Relaxed structures: MgSiN2

Biaxial strain was applied to MgSiN2 in the (001) plane. Positive strain is tensile. The atoms and the rest of the lattice relaxed, so that the only stress is the imposed one.

MgSiN2 (Pna21), relaxed in MS0 (VASP):
{"group": "Pna2_1", "cell": {"a": 5.267, "b": 6.446, "c": 4.984}, "sites": [["Mg", "4a", 0.0848, 0.1227, 0.0011], ["N", "4a", 0.0484, 0.5956, 0.3601], ["N", "4a", 0.1093, 0.1554, 0.423], ["Si", "4a", 0.07, 0.6255, 0.0129]]}

MgSiN2 (Pna21), -0.8% biaxial strain in the (001) plane, relaxed in r2SCAN (our DFT code):
{"group": "Pna2_1", "cell": {"a": 5.23, "b": 6.402, "c": 5.007}, "sites": [["Mg", "4a", 0.0844, 0.123, 0.0028], ["N", "4a", 0.0488, 0.5957, 0.3587], ["N", "4a", 0.1084, 0.155, 0.4224], ["Si", "4a", 0.0706, 0.6253, 0.0132]]}

MgSiN2 (Pna21), -0.8% biaxial strain in the (001) plane, relaxed in PBEsol (our DFT code):
{"group": "Pna2_1", "cell": {"a": 5.234, "b": 6.42, "c": 5.018}, "sites": [["Mg", "4a", 0.0838, 0.1229, 0.0032], ["N", "4a", 0.0487, 0.596, 0.3589], ["N", "4a", 0.1079, 0.1548, 0.422], ["Si", "4a", 0.0707, 0.6253, 0.0131]]}

MgSiN2 (Pna21), -0.8% biaxial strain in the (001) plane, relaxed in MS0 (VASP):
{"group": "Pna2_1", "cell": {"a": 5.225, "b": 6.395, "c": 5.007}, "sites": [["Mg", "4a", 0.0845, 0.1229, 0.0032], ["N", "4a", 0.0488, 0.596, 0.3588], ["N", "4a", 0.1084, 0.1547, 0.4219], ["Si", "4a", 0.0705, 0.6253, 0.0131]]}

MgSiN2 (Pna21), -0.8% biaxial strain in the (001) plane, relaxed in r2SCAN+D4 (VASP):
{"group": "Pna2_1", "cell": {"a": 5.214, "b": 6.381, "c": 4.991}, "sites": [["Mg", "4a", 0.0842, 0.1229, 0.0029], ["N", "4a", 0.0492, 0.5962, 0.3593], ["N", "4a", 0.1078, 0.1545, 0.4217], ["Si", "4a", 0.0709, 0.6253, 0.0132]]}

MgSiN2 (Pna21), +0.8% biaxial strain in the (001) plane, relaxed in r2SCAN (our DFT code):
{"group": "Pna2_1", "cell": {"a": 5.314, "b": 6.505, "c": 4.962}, "sites": [["Mg", "4a", 0.085, 0.1227, 0.9984], ["N", "4a", 0.048, 0.5949, 0.3613], ["N", "4a", 0.1104, 0.1564, 0.4246], ["Si", "4a", 0.0696, 0.6256, 0.0127]]}

MgSiN2 (Pna21), +0.8% biaxial strain in the (001) plane, relaxed in PBEsol (our DFT code):
{"group": "Pna2_1", "cell": {"a": 5.318, "b": 6.523, "c": 4.97}, "sites": [["Mg", "4a", 0.0844, 0.1226, 0.9988], ["N", "4a", 0.048, 0.5952, 0.3616], ["N", "4a", 0.1098, 0.1561, 0.4243], ["Si", "4a", 0.0697, 0.6257, 0.0124]]}

MgSiN2 (Pna21), +0.8% biaxial strain in the (001) plane, relaxed in MS0 (VASP):
{"group": "Pna2_1", "cell": {"a": 5.309, "b": 6.498, "c": 4.961}, "sites": [["Mg", "4a", 0.0852, 0.1227, 0.999], ["N", "4a", 0.048, 0.5952, 0.3614], ["N", "4a", 0.1102, 0.156, 0.4241], ["Si", "4a", 0.0695, 0.6256, 0.0126]]}

MgSiN2 (Pna21), +0.8% biaxial strain in the (001) plane, relaxed in r2SCAN+D4 (VASP):
{"group": "Pna2_1", "cell": {"a": 5.298, "b": 6.483, "c": 4.945}, "sites": [["Mg", "4a", 0.0847, 0.1227, 0.9985], ["N", "4a", 0.0485, 0.5954, 0.362], ["N", "4a", 0.1097, 0.1558, 0.424], ["Si", "4a", 0.07, 0.6256, 0.0127]]}

MgSiN2 (Pna21), +1.6% biaxial strain in the (001) plane, relaxed in r2SCAN (our DFT code):
{"group": "Pna2_1", "cell": {"a": 5.356, "b": 6.557, "c": 4.939}, "sites": [["Mg", "4a", 0.0855, 0.1227, 0.9963], ["N", "4a", 0.0476, 0.5944, 0.3626], ["N", "4a", 0.1113, 0.157, 0.4258], ["Si", "4a", 0.0691, 0.6258, 0.0125]]}

MgSiN2 (Pna21), +1.6% biaxial strain in the (001) plane, relaxed in PBEsol (our DFT code):
{"group": "Pna2_1", "cell": {"a": 5.361, "b": 6.575, "c": 4.945}, "sites": [["Mg", "4a", 0.0849, 0.1226, 0.9966], ["N", "4a", 0.0476, 0.5948, 0.3629], ["N", "4a", 0.1108, 0.1568, 0.4254], ["Si", "4a", 0.0693, 0.6258, 0.0121]]}

MgSiN2 (Pna21), +1.6% biaxial strain in the (001) plane, relaxed in MS0 (VASP):
{"group": "Pna2_1", "cell": {"a": 5.351, "b": 6.549, "c": 4.939}, "sites": [["Mg", "4a", 0.0856, 0.1227, 0.9969], ["N", "4a", 0.0477, 0.5947, 0.3627], ["N", "4a", 0.1112, 0.1567, 0.4252], ["Si", "4a", 0.069, 0.6258, 0.0123]]}

MgSiN2 (Pna21), +1.6% biaxial strain in the (001) plane, relaxed in r2SCAN+D4 (VASP):
{"group": "Pna2_1", "cell": {"a": 5.34, "b": 6.535, "c": 4.922}, "sites": [["Mg", "4a", 0.0851, 0.1227, 0.9963], ["N", "4a", 0.0481, 0.5949, 0.3633], ["N", "4a", 0.1106, 0.1565, 0.4252], ["Si", "4a", 0.0695, 0.6258, 0.0124]]}

MgSiN2 (Pna21), +1.6% biaxial strain in the (001) plane, other dimensions held, relaxed in r2SCAN (our DFT code):
{"group": "Pna2_1", "cell": {"a": 5.356, "b": 6.557, "c": 4.985}, "sites": [["Mg", "4a", 0.0858, 0.1228, 0.9979], ["N", "4a", 0.0475, 0.5941, 0.3609], ["N", "4a", 0.1115, 0.1571, 0.4256], ["Si", "4a", 0.069, 0.6256, 0.0128]]}

MgSiN2 (Pna21), +1.6% biaxial strain in the (001) plane, other dimensions held, relaxed in PBEsol (our DFT code):
{"group": "Pna2_1", "cell": {"a": 5.361, "b": 6.575, "c": 4.994}, "sites": [["Mg", "4a", 0.0852, 0.1228, 0.9983], ["N", "4a", 0.0474, 0.5944, 0.3611], ["N", "4a", 0.111, 0.1569, 0.4252], ["Si", "4a", 0.0691, 0.6257, 0.0124]]}

MgSiN2 (Pna21), +1.6% biaxial strain in the (001) plane, other dimensions held, relaxed in MS0 (VASP):
{"group": "Pna2_1", "cell": {"a": 5.351, "b": 6.549, "c": 4.984}, "sites": [["Mg", "4a", 0.0859, 0.1228, 0.9985], ["N", "4a", 0.0476, 0.5945, 0.361], ["N", "4a", 0.1113, 0.1568, 0.425], ["Si", "4a", 0.0689, 0.6256, 0.0126]]}

MgSiN2 (Pna21), +1.6% biaxial strain in the (001) plane, other dimensions held, relaxed in r2SCAN+D4 (VASP):
{"group": "Pna2_1", "cell": {"a": 5.34, "b": 6.535, "c": 4.968}, "sites": [["Mg", "4a", 0.0855, 0.1228, 0.9979], ["N", "4a", 0.0479, 0.5947, 0.3616], ["N", "4a", 0.1108, 0.1566, 0.4249], ["Si", "4a", 0.0694, 0.6256, 0.0127]]}
